Relaxed structures: La3Y2LuO9

Biaxial strain was applied to La3Y2LuO9 in the (10-10) plane. Positive strain is tensile. Indices refer to the conventional cell of the ordered crystal (P3m1). The atoms and the rest of the lattice relaxed, so that the only stress is the imposed one.

La3Y2LuO9 (P3m1), -0.75% biaxial strain in the (10-10) plane, relaxed in r2SCAN (VASP) (doubtful: the result may have an error that comes from the set-up or the analysis):
{"group": "Cm", "cell": {"a": 6.635, "b": 3.762, "c": 17.734, "beta": 90.56}, "sites": [["La", "2a", 0.1678, 0.5, 0.2478], ["La", "2a", 0.1691, 0.5, 0.9183], ["La", "2a", 0.4982, 0.5, 0.4239], ["Lu", "2a", 0.4941, 0.5, 0.0812], ["O", "2a", 0.0009, 0, 0.56], ["O", "2a", 0.1656, 0.5, 0.1074], ["O", "2a", 0.1666, 0.5, 0.7764], ["O", "2a", 0.169, 0.5, 0.4623], ["O", "2a", 0.3334, 0, 0.3322], ["O", "2a", 0.3343, 0, 0.6676], ["O", "2a", 0.3379, 0, 0.0009], ["O", "2a", 0.4969, 0.5, 0.2049], ["O", "2a", 0.4988, 0.5, 0.8755], ["Y", "2a", 0.1711, 0.5, 0.5933], ["Y", "2a", 0.4963, 0.5, 0.7483]]}

La3Y2LuO9 (P3m1), -0.75% biaxial strain in the (10-10) plane, relaxed in PBEsol (VASP) (doubtful: the result may have an error that comes from the set-up or the analysis):
{"group": "Cm", "cell": {"a": 6.598, "b": 3.742, "c": 17.508, "beta": 90.52}, "sites": [["La", "2a", 0.1676, 0.5, 0.2481], ["La", "2a", 0.169, 0.5, 0.9184], ["La", "2a", 0.4984, 0.5, 0.4238], ["Lu", "2a", 0.4942, 0.5, 0.0809], ["O", "2a", 0.0009, 0, 0.5601], ["O", "2a", 0.1655, 0.5, 0.1072], ["O", "2a", 0.1667, 0.5, 0.7764], ["O", "2a", 0.1691, 0.5, 0.4624], ["O", "2a", 0.3335, 0, 0.3322], ["O", "2a", 0.3343, 0, 0.6676], ["O", "2a", 0.3375, 0, 0.0005], ["O", "2a", 0.4969, 0.5, 0.2052], ["O", "2a", 0.4988, 0.5, 0.8755], ["Y", "2a", 0.1711, 0.5, 0.5936], ["Y", "2a", 0.4966, 0.5, 0.7482]]}

La3Y2LuO9 (P3m1), -1.5% biaxial strain in the (10-10) plane, relaxed in r2SCAN (VASP) (doubtful: the result may have an error that comes from the set-up or the analysis):
{"group": "Cm", "cell": {"a": 6.709, "b": 3.734, "c": 17.598, "beta": 91.1}, "sites": [["La", "2a", 0.1687, 0.5, 0.2479], ["La", "2a", 0.1716, 0.5, 0.9181], ["La", "2a", 0.4965, 0.5, 0.424], ["Lu", "2a", 0.4875, 0.5, 0.0809], ["O", "2a", 0.0019, 0, 0.5606], ["O", "2a", 0.1641, 0.5, 0.107], ["O", "2a", 0.1669, 0.5, 0.7759], ["O", "2a", 0.1714, 0.5, 0.4623], ["O", "2a", 0.3335, 0, 0.3324], ["O", "2a", 0.3354, 0, 0.6677], ["O", "2a", 0.3423, 0, 0.0007], ["O", "2a", 0.4937, 0.5, 0.2052], ["O", "2a", 0.4978, 0.5, 0.8756], ["Y", "2a", 0.1756, 0.5, 0.5936], ["Y", "2a", 0.4932, 0.5, 0.748]]}

La3Y2LuO9 (P3m1), -1.5% biaxial strain in the (10-10) plane, relaxed in PBEsol (VASP) (doubtful: the result may have an error that comes from the set-up or the analysis):
{"group": "Cm", "cell": {"a": 6.671, "b": 3.714, "c": 17.374, "beta": 91.04}, "sites": [["La", "2a", 0.1688, 0.5, 0.2483], ["La", "2a", 0.1713, 0.5, 0.9184], ["La", "2a", 0.4966, 0.5, 0.4238], ["Lu", "2a", 0.4885, 0.5, 0.0807], ["O", "2a", 0.0016, 0, 0.5606], ["O", "2a", 0.1645, 0.5, 0.1069], ["O", "2a", 0.1669, 0.5, 0.7759], ["O", "2a", 0.1713, 0.5, 0.4623], ["O", "2a", 0.3336, 0, 0.3324], ["O", "2a", 0.3351, 0, 0.6676], ["O", "2a", 0.3418, 0, 0.0003], ["O", "2a", 0.494, 0.5, 0.2055], ["O", "2a", 0.4976, 0.5, 0.8756], ["Y", "2a", 0.1751, 0.5, 0.5938], ["Y", "2a", 0.4934, 0.5, 0.7478]]}

La3Y2LuO9 (P3m1), -2.25% biaxial strain in the (10-10) plane, relaxed in r2SCAN (VASP) (doubtful: the result may have an error that comes from the set-up or the analysis):
{"group": "Cm", "cell": {"a": 6.784, "b": 3.705, "c": 17.464, "beta": 91.58}, "sites": [["La", "2a", 0.1707, 0.5, 0.2478], ["La", "2a", 0.1735, 0.5, 0.918], ["La", "2a", 0.4944, 0.5, 0.4241], ["Lu", "2a", 0.4834, 0.5, 0.0805], ["O", "2a", 0.0021, 0, 0.5613], ["O", "2a", 0.1641, 0.5, 0.1065], ["O", "2a", 0.1665, 0.5, 0.7756], ["O", "2a", 0.1731, 0.5, 0.4624], ["O", "2a", 0.3336, 0, 0.3326], ["O", "2a", 0.3354, 0, 0.6679], ["O", "2a", 0.3463, 0, 0.0005], ["O", "2a", 0.4918, 0.5, 0.2053], ["O", "2a", 0.4964, 0.5, 0.8758], ["Y", "2a", 0.1789, 0.5, 0.594], ["Y", "2a", 0.4898, 0.5, 0.7478]]}

La3Y2LuO9 (P3m1), -2.25% biaxial strain in the (10-10) plane, relaxed in PBEsol (VASP) (doubtful: the result may have an error that comes from the set-up or the analysis):
{"group": "Cm", "cell": {"a": 6.745, "b": 3.686, "c": 17.242, "beta": 91.5}, "sites": [["La", "2a", 0.1702, 0.5, 0.2484], ["La", "2a", 0.1733, 0.5, 0.9183], ["La", "2a", 0.4948, 0.5, 0.4238], ["Lu", "2a", 0.4837, 0.5, 0.0806], ["O", "2a", 0.0021, 0, 0.5612], ["O", "2a", 0.164, 0.5, 0.1066], ["O", "2a", 0.1669, 0.5, 0.7754], ["O", "2a", 0.1732, 0.5, 0.4622], ["O", "2a", 0.3338, 0, 0.3325], ["O", "2a", 0.3355, 0, 0.6677], ["O", "2a", 0.3455, 0, 0.0002], ["O", "2a", 0.4916, 0.5, 0.2059], ["O", "2a", 0.4964, 0.5, 0.8758], ["Y", "2a", 0.1787, 0.5, 0.594], ["Y", "2a", 0.4903, 0.5, 0.7475]]}

La3Y2LuO9 (P3m1), -2.25% biaxial strain in the (10-10) plane, other dimensions held, relaxed in r2SCAN (VASP) (doubtful: the result may have an error that comes from the set-up or the analysis):
{"group": "Cm", "cell": {"a": 6.566, "b": 3.705, "c": 17.465, "beta": 90.0}, "sites": [["La", "2a", 0.1668, 0.5, 0.2483], ["La", "2a", 0.168, 0.5, 0.9187], ["La", "2a", 0.4999, 0.5, 0.4232], ["Lu", "2a", 0.4953, 0.5, 0.0801], ["O", "2a", 0.0014, 0, 0.5605], ["O", "2a", 0.1659, 0.5, 0.107], ["O", "2a", 0.1665, 0.5, 0.7761], ["O", "2a", 0.1708, 0.5, 0.4627], ["O", "2a", 0.3335, 0, 0.3326], ["O", "2a", 0.3342, 0, 0.6679], ["O", "2a", 0.3366, 0, 0.0014], ["O", "2a", 0.4959, 0.5, 0.2048], ["O", "2a", 0.4975, 0.5, 0.8753], ["Y", "2a", 0.1714, 0.5, 0.5941], ["Y", "2a", 0.4964, 0.5, 0.7473]]}

La3Y2LuO9 (P3m1), -2.25% biaxial strain in the (10-10) plane, other dimensions held, relaxed in PBEsol (VASP) (doubtful: the result may have an error that comes from the set-up or the analysis):
{"group": "Cm", "cell": {"a": 6.53, "b": 3.686, "c": 17.243, "beta": 90.0}, "sites": [["La", "2a", 0.0002, 0, 0.423], ["La", "2a", 0.1666, 0.5, 0.2487], ["La", "2a", 0.168, 0.5, 0.9189], ["Lu", "2a", 0.4947, 0.5, 0.0799], ["O", "2a", 0.0016, 0, 0.5605], ["O", "2a", 0.1655, 0.5, 0.1069], ["O", "2a", 0.1667, 0.5, 0.7761], ["O", "2a", 0.171, 0.5, 0.4627], ["O", "2a", 0.3335, 0, 0.3326], ["O", "2a", 0.3345, 0, 0.6679], ["O", "2a", 0.3362, 0, 0.0009], ["O", "2a", 0.4957, 0.5, 0.2051], ["O", "2a", 0.4975, 0.5, 0.8754], ["Y", "2a", 0.1716, 0.5, 0.5943], ["Y", "2a", 0.4966, 0.5, 0.7471]]}
